Computed properties of Rb3SbF6 (R3)

The starting structure is a calculated one from the Open Quantum Materials Database.

Method
The geometry is from r2SCAN (our DFT code, 500 eV cutoff) under symmetry constraints. Single-point runs followed with the hybrid HSE06 (VASP). Values from PBEsol (our DFT code) and the machine-learned potential PET-MAD-S 1.6 follow a separate relaxation.

Computing times, on virtual CPUs of a shared AMD EPYC server
Method | k-points | One run
r2SCAN (our DFT code) | 5×5×5 | 51 s on 1 CPU
PBEsol (our DFT code) | 5×5×5 | 36 s on 1 CPU
r2SCAN+D4 (our DFT code) | 5×5×5 | 42 s on 1 CPU
MGGAC (VASP) | 5×5×5 | not given
DD-r2SCANH (VASP) | 3×3×3 | not given
HSE06 (VASP) | 3×3×3 | not given
HSE06+BSE (VASP) | 5×5×5 | not given
PET-MAD-S 1.6 | n/a | under 1 s on 1 CPU
One run is the wall time to compute the 10-atom cell from scratch, at fixed geometry with those k-points, plus any analysis of its bands, orbitals and charges, which differs between methods. One run of DD-r2SCANH (VASP) leaves out the run for its permittivity. The time of a method with +BSE in its name includes its semilocal bands and screening, but not the run whose gap it borrows.

Spin-orbit coupling is left out of the properties listed below, though the crystal holds Sb.

Structure
The crystal is trigonal (R3). Its primitive cell in extended XYZ format, in Å:
10
Lattice="3.4175 1.9731 5.0905 -3.4175 1.9731 5.0905 0 -3.9462 5.0905" pbc="T T T"
F -1.226 -1.596 5.673
F 1.995 -0.263 5.673
F -0.769 1.86 5.673
F 0.979 2.752 7.672
F -2.872 -0.528 7.672
F 1.894 -2.224 7.672
Rb 0 0 15.235
Rb 0 0 3.805
Rb 0 0 7.552
Sb 0 0 11.418

Rb has 6 F at 2.72 to 2.92 Å; Sb has 6 F at 2.05 to 2.32 Å.

Properties
Property | r2SCAN | HSE06 | PBEsol | PET-MAD-S 1.6
Band gap (eV) | 5.06 | 5.90 | 4.37 | n/a
Formation energy (eV/atom) | −2.790 | n/a | −2.611 | −2.821
Volume per atom (Å³) | 20.60 | n/a | 20.86 | 20.54
Mean static permittivity | 7.8 | n/a | 8.0 | n/a
Bulk modulus (GPa) | n/a | n/a | 21 | 26
Harmonic-mean electron mass (m_e) | n/a | n/a | 1.971 | n/a

In r2SCAN the valence edge is mainly F p and Sb s. The hybrid DD-r2SCANH in the program VASP disagrees on the band gap, giving 8.49 eV. Excitons were added by the Bethe-Salpeter equation (HSE06+BSE, in VASP), on PBEsol bands moved rigidly to the gap of HSE06. In tests, such excitons' binding energies lay up to 35% above those of published calculations. The ions are held still. In a polar crystal their screening weakens the real binding, at times severalfold if it is well under 1 eV. The equation's k-mesh and limited bands can put its refractive index 5% off, or 10% near the absorption edge. HSE06's gap is often 1 to 3 eV too narrow in a wide-gap crystal, and about 1 eV in a thin film, which puts the excitons too low by as much, and an index up to 15% too high. In HSE06+BSE, the lowest direct exciton's binding energy is 1.86 eV, the lowest bright exciton's energy is 4.05 eV and the mean refractive index at 589 nm is 1.63. The binding energy counts from the smallest direct gap, and that exciton is bright.

Stability
At 0 K, r2SCAN finds no imaginary vibration at the zone centre, though PET-MAD-S 1.6 finds a vibration that is very soft or unstable.